Relaxed structures: ZrMoS4

Biaxial strain was applied to ZrMoS4 in the (001) plane. Positive strain is tensile. Indices refer to the conventional cell of the ordered crystal (Pm). On the hexagonal axes of the simpler crystal in which Zr and Mo aren't told apart, (001) is of the type {0001}. The atoms and the rest of the lattice relaxed, so that the only stress is the imposed one.

ZrMoS4 (Pm), -1.5% biaxial strain in the (001) plane, relaxed in r2SCAN+D3(BJ) (our DFT code):
{"group": "Pm", "cell": {"a": 5.819, "b": 3.288, "c": 6.353, "beta": 107.32}, "sites": [["Mo", "1a", 0.0033, 0, 0.9993], ["S", "1a", 0.2325, 0, 0.7345], ["S", "1a", 0.4062, 0, 0.2652], ["S", "1b", 0.7679, 0.5, 0.7473], ["S", "1b", 0.9319, 0.5, 0.251], ["Zr", "1b", 0.4902, 0.5, 0.9987]]}

ZrMoS4 (Pm), -1.5% biaxial strain in the (001) plane, relaxed in rVV10 (our DFT code):
{"group": "Pm", "cell": {"a": 5.885, "b": 3.332, "c": 6.378, "beta": 107.44}, "sites": [["Mo", "1a", 0.0023, 0, 0.9993], ["S", "1a", 0.2325, 0, 0.7323], ["S", "1a", 0.4077, 0, 0.2675], ["S", "1b", 0.7661, 0.5, 0.744], ["S", "1b", 0.9323, 0.5, 0.2541], ["Zr", "1b", 0.4912, 0.5, 0.9987]]}

ZrMoS4 (Pm), -1.5% biaxial strain in the (001) plane, relaxed in HSE06+D3(BJ) (our DFT code):
{"group": "Pm", "cell": {"a": 5.737, "b": 3.232, "c": 6.132, "beta": 107.77}, "sites": [["Mo", "1a", 0, 0, 0.9991], ["S", "1a", 0.2283, 0, 0.7262], ["S", "1a", 0.4081, 0, 0.2738], ["S", "1b", 0.7659, 0.5, 0.7376], ["S", "1b", 0.9368, 0.5, 0.2606], ["Zr", "1b", 0.4929, 0.5, 0.9988]]}

ZrMoS4 (Pm), -1.5% biaxial strain in the (001) plane, relaxed in LDA (SIESTA):
{"group": "Pm", "cell": {"a": 5.719, "b": 3.233, "c": 6.069, "beta": 107.67}, "sites": [["Mo", "1a", 0.0026, 0, 0.9995], ["S", "1a", 0.2286, 0, 0.7205], ["S", "1a", 0.4107, 0, 0.279], ["S", "1b", 0.7629, 0.5, 0.7334], ["S", "1b", 0.9349, 0.5, 0.2654], ["Zr", "1b", 0.4923, 0.5, 0.9982]]}

ZrMoS4 (Pm), +1.5% biaxial strain in the (001) plane, relaxed in r2SCAN+D3(BJ) (our DFT code):
{"group": "Pm", "cell": {"a": 5.997, "b": 3.388, "c": 6.265, "beta": 108.13}, "sites": [["Mo", "1a", 0.0018, 0, 0.999], ["S", "1a", 0.2313, 0, 0.7372], ["S", "1a", 0.4033, 0, 0.263], ["S", "1b", 0.7692, 0.5, 0.7465], ["S", "1b", 0.9341, 0.5, 0.2512], ["Zr", "1b", 0.4924, 0.5, 0.9991]]}

ZrMoS4 (Pm), +1.5% biaxial strain in the (001) plane, relaxed in rVV10 (our DFT code):
{"group": "Pm", "cell": {"a": 6.064, "b": 3.433, "c": 6.279, "beta": 108.23}, "sites": [["Mo", "1a", 0.0015, 0, 0.9988], ["S", "1a", 0.2317, 0, 0.7344], ["S", "1a", 0.405, 0, 0.2661], ["S", "1b", 0.7673, 0.5, 0.7432], ["S", "1b", 0.9339, 0.5, 0.2543], ["Zr", "1b", 0.4926, 0.5, 0.9993]]}

ZrMoS4 (Pm), +1.5% biaxial strain in the (001) plane, relaxed in HSE06+D3(BJ) (our DFT code):
{"group": "Pm", "cell": {"a": 5.912, "b": 3.331, "c": 6.068, "beta": 108.48}, "sites": [["Mo", "1a", 0.9994, 0, 0.9984], ["S", "1a", 0.2278, 0, 0.73], ["S", "1a", 0.4039, 0, 0.2707], ["S", "1b", 0.7675, 0.5, 0.7376], ["S", "1b", 0.9384, 0.5, 0.2597], ["Zr", "1b", 0.495, 0.5, 0.9996]]}

ZrMoS4 (Pm), +1.5% biaxial strain in the (001) plane, relaxed in LDA (SIESTA):
{"group": "Pm", "cell": {"a": 5.893, "b": 3.332, "c": 5.991, "beta": 108.44}, "sites": [["Mo", "1a", 0.0018, 0, 0.9989], ["S", "1a", 0.2274, 0, 0.7239], ["S", "1a", 0.407, 0, 0.2761], ["S", "1b", 0.765, 0.5, 0.7336], ["S", "1b", 0.937, 0.5, 0.2647], ["Zr", "1b", 0.4937, 0.5, 0.9989]]}

ZrMoS4 (Pm), +3% biaxial strain in the (001) plane, relaxed in r2SCAN+D3(BJ) (our DFT code):
{"group": "Pm", "cell": {"a": 6.085, "b": 3.438, "c": 6.22, "beta": 108.56}, "sites": [["Mo", "1a", 0.0014, 0, 0.9987], ["S", "1a", 0.2306, 0, 0.7381], ["S", "1a", 0.4022, 0, 0.2624], ["S", "1b", 0.7696, 0.5, 0.746], ["S", "1b", 0.9351, 0.5, 0.2513], ["Zr", "1b", 0.493, 0.5, 0.9994]]}

ZrMoS4 (Pm), +3% biaxial strain in the (001) plane, relaxed in rVV10 (our DFT code):
{"group": "Pm", "cell": {"a": 6.154, "b": 3.484, "c": 6.235, "beta": 108.67}, "sites": [["Mo", "1a", 0.0013, 0, 0.9983], ["S", "1a", 0.231, 0, 0.7353], ["S", "1a", 0.4041, 0, 0.2656], ["S", "1b", 0.7676, 0.5, 0.7429], ["S", "1b", 0.9348, 0.5, 0.2541], ["Zr", "1b", 0.4931, 0.5, 0.9997]]}

ZrMoS4 (Pm), +3% biaxial strain in the (001) plane, relaxed in HSE06+D3(BJ) (our DFT code):
{"group": "Pm", "cell": {"a": 5.999, "b": 3.38, "c": 6.035, "beta": 108.88}, "sites": [["Mo", "1a", 0.9991, 0, 0.9979], ["S", "1a", 0.2275, 0, 0.7317], ["S", "1a", 0.4021, 0, 0.2696], ["S", "1b", 0.768, 0.5, 0.7373], ["S", "1b", 0.9394, 0.5, 0.2593], ["Zr", "1b", 0.4959, 0.5, 0.0003]]}

ZrMoS4 (Pm), +3% biaxial strain in the (001) plane, relaxed in LDA (SIESTA):
{"group": "Pm", "cell": {"a": 5.946, "b": 3.381, "c": 5.98, "beta": 108.89}, "sites": [["Mo", "1a", 0.9983, 0, 0.0015], ["S", "1a", 0.2752, 0, 0.4053], ["S", "1a", 0.7252, 0, 0.2268], ["S", "1b", 0.2645, 0.5, 0.9383], ["S", "1b", 0.7333, 0.5, 0.7656], ["Zr", "1b", 0.9996, 0.5, 0.4945]]}

ZrMoS4 (Pm), +3% biaxial strain in the (001) plane, other dimensions held, relaxed in r2SCAN+D3(BJ) (our DFT code):
{"group": "Pm", "cell": {"a": 6.085, "b": 3.438, "c": 6.329, "beta": 108.21}, "sites": [["Mo", "1a", 0.0015, 0, 0.999], ["S", "1a", 0.2321, 0, 0.7422], ["S", "1a", 0.4007, 0, 0.2579], ["S", "1b", 0.7714, 0.5, 0.7505], ["S", "1b", 0.9337, 0.5, 0.2472], ["Zr", "1b", 0.4927, 0.5, 0.9992]]}

ZrMoS4 (Pm), +3% biaxial strain in the (001) plane, other dimensions held, relaxed in rVV10 (our DFT code):
{"group": "Pm", "cell": {"a": 6.154, "b": 3.484, "c": 6.347, "beta": 108.34}, "sites": [["Mo", "1a", 0.0015, 0, 0.9988], ["S", "1a", 0.2325, 0, 0.7393], ["S", "1a", 0.4028, 0, 0.2611], ["S", "1b", 0.7693, 0.5, 0.7475], ["S", "1b", 0.9334, 0.5, 0.25], ["Zr", "1b", 0.4926, 0.5, 0.9994]]}

ZrMoS4 (Pm), +3% biaxial strain in the (001) plane, other dimensions held, relaxed in HSE06+D3(BJ) (our DFT code):
{"group": "Pm", "cell": {"a": 5.999, "b": 3.38, "c": 6.108, "beta": 108.53}, "sites": [["Mo", "1a", 0.9988, 0, 0.9979], ["S", "1a", 0.2289, 0, 0.7348], ["S", "1a", 0.4006, 0, 0.2661], ["S", "1b", 0.7696, 0.5, 0.7407], ["S", "1b", 0.9382, 0.5, 0.2565], ["Zr", "1b", 0.4959, 0.5, 0.0001]]}

ZrMoS4 (Pm), +3% biaxial strain in the (001) plane, other dimensions held, relaxed in LDA (SIESTA):
{"group": "Pm", "cell": {"a": 5.98, "b": 3.381, "c": 6.051, "beta": 108.51}, "sites": [["Mo", "1a", 0.0017, 0, 0.999], ["S", "1a", 0.2282, 0, 0.729], ["S", "1a", 0.4042, 0, 0.2706], ["S", "1b", 0.7675, 0.5, 0.7382], ["S", "1b", 0.9366, 0.5, 0.2603], ["Zr", "1b", 0.4938, 0.5, 0.9989]]}
